Relaxed structures: ZnSnAs2

The amount of S in ZnSnAs2 was varied, by putting it in place of one As atom in cells of 32, 16 and 8 atoms. In each cell the atoms and the lattice relaxed.

ZnSnAs2 (I-42d), relaxed in TPSS (VASP):
{"group": "I-42d", "cell": {"a": 5.895, "c": 11.84}, "sites": [["As", "8d", 0.2263, 0.25, 0.125], ["Sn", "4b", 0, 0, 0.5], ["Zn", "4a", 0, 0, 0]]}

S substituting for As in ZnSnAs2 (I-42d), 6.25% S, relaxed in r2SCAN (VASP):
32
Lattice="5.8748 5.8805 -0.0128 -5.8748 5.8805 -0.0128 0 -5.9063 11.7615" pbc="T T T"
Zn 0.001 0.029 0.031
As -1.314 4.378 1.428
S 1.366 1.467 1.465
As 4.561 4.437 1.49
As 1.326 7.347 1.453
Zn 0.001 2.904 2.899
Sn -2.948 5.804 2.938
Sn 2.932 5.889 2.933
Zn -0.02 8.796 2.929
As -1.438 1.589 4.4
As -4.434 4.226 4.429
As 1.476 4.237 4.365
As -1.497 7.46 4.38
Sn -0.007 5.847 5.835
Sn 0.008 -0.013 5.902
Zn -2.91 2.914 5.867
Zn 2.925 2.924 5.869
As -1.616 -1.486 7.346
As -4.262 1.438 7.317
As -1.601 4.394 7.333
As 1.613 1.47 7.363
Sn 0.008 -2.959 8.79
Zn -2.95 -0.016 8.811
Zn 2.965 -0.006 8.812
Sn -0.007 2.942 8.831
As 1.441 -1.318 10.251
As -1.497 1.328 10.287
As 4.437 1.319 10.279
As 1.476 4.551 10.301
Sn 2.926 -2.896 11.742
Zn -0.02 -0.007 11.738
Sn 2.932 2.9 11.734

S substituting for As in ZnSnAs2 (I-42d), 6.25% S, relaxed in PBE (VASP):
32
Lattice="5.958 5.9559 -0.003 -5.958 5.9559 -0.003 0 -5.962 11.9012" pbc="T T T"
Zn 0 0.033 0.035
S 1.412 1.488 1.487
As -1.338 4.446 1.452
As 4.62 4.487 1.518
As 1.348 7.444 1.484
Zn 0 2.944 2.939
Sn -2.975 5.896 2.997
Sn 2.971 5.961 2.984
Zn -0.01 8.912 2.972
As 1.491 4.289 4.434
As -1.467 1.621 4.456
As -4.506 4.301 4.481
As -1.51 7.581 4.455
Zn -2.957 2.975 5.937
Sn -0.007 5.929 5.921
Sn 0.003 0.004 5.978
Zn 2.97 2.97 5.956
As -1.643 -1.493 7.437
As -4.322 1.474 7.404
As -1.635 4.463 7.434
As 1.636 1.496 7.467
Sn 0.003 -2.989 8.896
Zn -2.988 0 8.916
Zn 3.001 -0.004 8.935
Sn -0.007 2.997 8.947
As 1.452 -1.331 10.39
As -1.51 1.345 10.414
As 4.491 1.349 10.416
As 1.491 4.637 10.434
Sn 2.983 -2.926 11.874
Zn -0.01 0.015 11.896
Sn 2.971 2.966 11.884

S substituting for As in ZnSnAs2 (I-42d), 6.25% S, relaxed in LDA (CP2K):
32
Lattice="5.8001 5.8013 -0.0109 -5.8001 5.8013 -0.0109 0 -5.8233 11.5854" pbc="T T T"
Zn 0.006 0.047 0.043
S 1.34 1.448 1.444
As -1.291 4.319 1.408
As 1.313 7.249 1.433
As 4.509 4.377 1.469
Zn 0.006 2.849 2.845
Sn -2.905 5.719 2.898
Sn 2.895 5.804 2.894
Zn -0.018 8.671 2.883
As -1.424 1.573 4.335
As 1.453 4.169 4.3
As -1.48 7.364 4.317
As -4.382 4.168 4.361
Sn -0.007 5.766 5.747
Sn 0.007 -0.007 5.814
Zn -2.875 2.884 5.777
Zn 2.89 2.885 5.786
As -1.597 -1.464 7.237
As -4.205 1.422 7.203
As -1.585 4.337 7.226
As 1.596 1.451 7.26
Sn 0.007 -2.921 8.659
Zn -2.91 -0.012 8.677
Zn 2.925 -0.01 8.685
Sn -0.007 2.908 8.704
As 1.418 -1.295 10.102
As -1.48 1.31 10.135
As 4.376 1.3 10.128
As 1.453 4.505 10.151
Sn 2.895 -2.846 11.564
Zn -0.018 0.003 11.569
Sn 2.895 2.871 11.558

S substituting for As in ZnSnAs2 (I-42d), 12.5% S, relaxed in r2SCAN (VASP):
16
Lattice="-2.8848 2.9713 -5.9027 2.9541 -2.877 -5.8904 -5.8919 -5.9012 0.0815" pbc="T T T"
Zn -5.81 -5.813 -11.673
As -1.23 -1.361 -10.307
S -4.502 -4.453 -10.175
Zn -5.821 -2.92 -8.794
As -1.488 -4.16 -7.379
As -4.346 -1.543 -7.384
As -7.286 -4.212 -7.287
As 1.51 -1.565 -7.328
Sn -0.025 -5.808 -5.863
Zn -2.939 -2.872 -5.878
Sn 0.018 0.044 -5.894
As -4.241 -4.386 -4.39
As -1.581 -1.43 -4.413
Sn 0.022 -2.898 -2.936
Zn -2.917 0.014 -2.94
Sn -5.872 -2.998 -2.846

S substituting for As in ZnSnAs2 (I-42d), 12.5% S, relaxed in PBE (VASP):
16
Lattice="-2.9647 2.9891 -5.974 2.9792 -2.9503 -5.9619 -5.9678 -5.9633 0.0263" pbc="T T T"
Zn -5.934 -5.897 -11.874
S -4.559 -4.449 -10.424
As -1.306 -1.427 -10.41
Zn -0.003 -2.962 -8.927
As -1.546 -4.28 -7.473
As -4.458 -1.634 -7.482
As -7.425 -4.291 -7.426
As 1.48 -1.628 -7.428
Sn -0.004 -5.896 -5.978
Zn -2.988 -2.942 -5.957
Sn -0.006 0.009 -5.96
As -4.315 -4.469 -4.49
As -1.639 -1.472 -4.466
Zn -2.99 -5.977 -2.993
Sn -5.969 -3.035 -2.951
Sn -0.006 -2.946 -2.961

S substituting for As in ZnSnAs2 (I-42d), 12.5% S, relaxed in LDA (CP2K):
16
Lattice="-2.8562 2.9368 -5.822 2.9073 -2.84 -5.7994 -5.801 -5.8145 0.0736" pbc="T T T"
Zn -5.717 -5.693 -11.494
S -4.425 -4.33 -10.066
As -1.219 -1.329 -10.147
Zn -5.748 -2.891 -8.694
As -1.486 -4.106 -7.27
As -4.312 -1.525 -7.274
As -7.187 -4.142 -7.182
As 1.471 -1.57 -7.218
Sn -0.014 -5.696 -5.788
Zn -2.912 -2.83 -5.786
Sn 0.014 0.039 -5.81
As -4.172 -4.335 -4.328
As -1.567 -1.414 -4.349
Sn 0.011 -2.856 -2.878
Zn -2.891 0.001 -2.903
Sn -5.795 -2.969 -2.817

S substituting for As in ZnSnAs2 (I-42d), 25% S, relaxed in r2SCAN (VASP):
8
Lattice="0 -5.994 0.2779 -5.5493 0 0 2.7747 3.2779 -6.1456" pbc="T T T"
Zn -2.783 -2.687 -5.781
As 1.579 1.709 -4.574
S -1.363 -1.288 -4.435
Zn -2.783 0.111 -3.09
Sn -0.111 -2.932 -2.782
As -4.151 -1.2 -1.518
As -1.377 -4.653 -1.208
Sn -2.885 -2.922 0.057

S substituting for As in ZnSnAs2 (I-42d), 25% S, relaxed in PBE (VASP):
8
Lattice="0 -6.0401 0.2518 -5.6782 0 0 2.8391 3.274 -6.1973" pbc="T T T"
Zn -2.847 -2.737 -5.859
As 1.608 1.7 -4.617
S -1.416 -1.32 -4.491
Zn -2.847 0.098 -3.122
Sn -0.098 -2.957 -2.83
As -4.249 -1.211 -1.527
As -1.41 -4.702 -1.256
Sn -2.937 -2.956 0.046

S substituting for As in ZnSnAs2 (I-42d), 25% S, relaxed in TPSS (VASP):
8
Lattice="0 -6.041 0.2996 -5.5066 0 0 2.7533 3.3231 -6.2051" pbc="T T T"
Zn -2.761 -2.697 -5.803
As 1.568 1.737 -4.616
S -1.335 -1.283 -4.467
Zn -2.761 0.13 -3.131
Sn -0.127 -2.945 -2.783
As -4.112 -1.191 -1.532
As -1.358 -4.698 -1.196
Sn -2.88 -2.945 0.055

S substituting for As in ZnSnAs2 (I-42d), 25% S, relaxed in LDA (CP2K):
8
Lattice="0 -5.9174 0.2877 -5.4281 0 0 2.714 3.2493 -6.0776" pbc="T T T"
Zn -2.721 -2.631 -5.683
As 1.547 1.697 -4.522
S -1.326 -1.261 -4.378
Zn -2.721 0.108 -3.074
Sn -0.113 -2.897 -2.725
As -4.062 -1.166 -1.498
As -1.348 -4.606 -1.181
Sn -2.827 -2.875 0.046
